Relaxed structures: TlAuI6

Films of TlAuI6 with (100) faces were cut to different thicknesses. Each has the bulk's composition, and bare surfaces. Indices refer to the conventional cell of the ordered crystal (C2/m). The in-plane lattice was held at the bulk's, and all atoms relaxed.

TlAuI6 (C2/m), relaxed in LDA (SIESTA) (doubtful: it relaxed to a cell whose proportions differ from the given one's by over 8%):
{"group": "C2/m", "cell": {"a": 16.59, "b": 4.246, "c": 9.221, "beta": 119.53}, "sites": [["Au", "2c", 0, 0, 0.5], ["I", "4i", 0.0707, 0.5, 0.7855], ["I", "4i", 0.1552, 0, 0.4864], ["I", "4i", 0.2036, 0.5, 0.1442], ["Tl", "2a", 0, 0, 0]]}

The (100) surface of TlAuI6 (C2/m), 7.2 Å film, relaxed in r2SCAN (our DFT code):
8
Lattice="9.8684 0 0 0 4.7128 0 0 0 18.8001" pbc="T T F"
I 4.173 0 6.765
I 1.531 0 7.493
I 7.513 2.356 7.536
Tl 4.365 2.356 9.4
Au 9.299 2.356 9.4
I 7.2 0 11.307
I 1.218 2.356 11.264
I 4.557 0 12.035

The (100) surface of TlAuI6 (C2/m), 7.2 Å film, relaxed in PBEsol (our DFT code):
8
Lattice="9.5119 0 0 0 4.4782 0 0 0 18.8001" pbc="T T F"
I 3.859 0 6.808
I 7.238 2.239 7.466
I 1.249 0 7.767
Tl 4.208 2.239 9.4
Au 8.964 2.239 9.4
I 7.167 0 11.033
I 1.177 2.239 11.334
I 4.556 0 11.992

The (100) surface of TlAuI6 (C2/m), 7.2 Å film, relaxed in LDA (SIESTA):
8
Lattice="9.2154 0 0 0 4.2479 0 0 0 18.8001" pbc="T T F"
I 3.838 0 6.802
I 6.892 2.124 7.362
I 1.033 0 8.062
Tl 4.076 2.124 9.4
Au 8.684 2.124 9.4
I 7.12 0 10.739
I 1.261 2.124 11.438
I 4.315 0 11.998

The (100) surface of TlAuI6 (C2/m), 14.4 Å film, relaxed in r2SCAN (our DFT code):
16
Lattice="9.8684 0 0 0 4.7128 0 0 0 25.9894" pbc="T T F"
I 3.669 0 6.553
I 7.066 2.356 6.995
I 1.064 0 7.379
Au 8.726 2.356 8.969
Tl 4.445 2.356 9.191
I 6.46 0 10.48
I 0.527 2.356 10.952
I 4.561 0 12.673
I 8.535 2.356 13.316
I 2.7 0 15.038
I 6.636 2.356 15.509
Tl 8.651 0 16.798
Au 4.37 0 17.021
I 2.164 2.356 18.611
I 6.03 0 18.994
I 9.427 2.356 19.437

The (100) surface of TlAuI6 (C2/m), 14.4 Å film, relaxed in PBEsol (our DFT code):
16
Lattice="9.5119 0 0 0 4.4782 0 0 0 25.9894" pbc="T T F"
I 3.342 0 6.894
I 6.454 2.239 7.008
I 0.627 0 7.522
Au 8.213 2.239 8.897
Tl 4.049 2.239 9.438
I 6.285 0 10.446
I 0.396 2.239 10.885
I 4.463 0 12.701
I 8.16 2.239 13.289
I 2.715 0 15.104
I 6.338 2.239 15.544
Tl 8.574 0 16.551
Au 4.41 0 17.092
I 2.484 2.239 18.467
I 6.169 0 18.981
I 9.281 2.239 19.095

The (100) surface of TlAuI6 (C2/m), 14.4 Å film, relaxed in LDA (SIESTA):
16
Lattice="9.2154 0 0 0 4.2479 0 0 0 25.9894" pbc="T T F"
I 3.785 0 7.13
I 6.727 2.124 7.098
I 0.91 0 7.889
Au 8.398 2.124 9.156
Tl 3.948 2.124 9.7
I 6.547 0 10.477
I 0.775 2.124 11.339
I 4.386 0 12.501
I 7.843 2.124 13.488
I 2.239 0 14.65
I 5.682 2.124 15.512
Tl 8.281 0 16.29
Au 3.832 0 16.834
I 2.104 2.124 18.1
I 5.502 0 18.891
I 8.444 2.124 18.86

The (100) surface of TlAuI6 (C2/m), 21.6 Å film, relaxed in r2SCAN (our DFT code):
24
Lattice="9.8684 0 0 0 4.7128 0 0 0 33.1788" pbc="T T F"
I 3.902 0 6.555
I 7.528 2.356 7.052
I 1.423 0 7.717
Tl 4.811 2.356 9.122
Au 9.037 2.356 9.151
I 6.786 0 10.478
I 0.643 2.356 11.284
I 4.617 0 12.385
I 8.434 2.356 13.52
I 2.402 0 14.42
I 6.376 2.356 15.546
Au 3.796 0 16.589
Tl 8.731 0 16.589
I 1.217 2.356 17.633
I 5.191 0 18.759
I 9.027 2.356 19.659
I 2.976 0 20.794
I 6.949 2.356 21.895
I 0.807 0 22.7
Au 8.424 2.356 24.028
Tl 2.782 2.356 24.057
I 6.17 0 25.461
I 0.065 2.356 26.126
I 3.691 0 26.623

The (100) surface of TlAuI6 (C2/m), 21.6 Å film, relaxed in PBEsol (our DFT code):
24
Lattice="9.5119 0 0 0 4.4782 0 0 0 33.1788" pbc="T T F"
I 3.752 0 6.944
I 7.117 2.239 7.195
I 1.162 0 8.004
Au 8.692 2.239 9.252
Tl 4.513 2.239 9.416
I 6.711 0 10.561
I 0.643 2.239 11.416
I 4.527 0 12.444
I 8.1 2.239 13.625
I 2.293 0 14.402
I 6 2.239 15.61
Au 3.659 0 16.589
Tl 8.415 0 16.589
I 1.319 2.239 17.569
I 5.025 0 18.776
I 8.731 2.239 19.554
I 2.792 0 20.735
I 6.675 2.239 21.763
I 0.608 0 22.618
Tl 2.806 2.239 23.762
Au 8.138 2.239 23.927
I 6.156 0 25.175
I 0.202 2.239 25.984
I 3.566 0 26.235

The (100) surface of TlAuI6 (C2/m), 21.6 Å film, relaxed in HSE06 (our DFT code):
24
Lattice="10.515 0 0 0 5.0159 0 0 0 33.1788" pbc="T T F"
I 4.052 0 6.431
I 7.951 2.508 7.08
I 1.672 0 7.645
Tl 5.295 2.508 9.013
Au 9.43 2.508 9.182
I 6.949 0 10.553
I 0.454 2.508 11.242
I 4.811 0 12.45
I 8.978 2.508 13.502
I 2.613 0 14.46
I 7.057 2.508 15.607
Au 4.045 0 16.589
Tl 9.303 0 16.589
I 1.033 2.508 17.572
I 5.477 0 18.719
I 9.628 2.508 19.676
I 3.279 0 20.729
I 7.637 2.508 21.936
I 1.142 0 22.626
Au 9.175 2.508 23.997
Tl 2.795 2.508 24.166
I 6.419 0 25.534
I 0.14 2.508 26.099
I 4.039 0 26.747
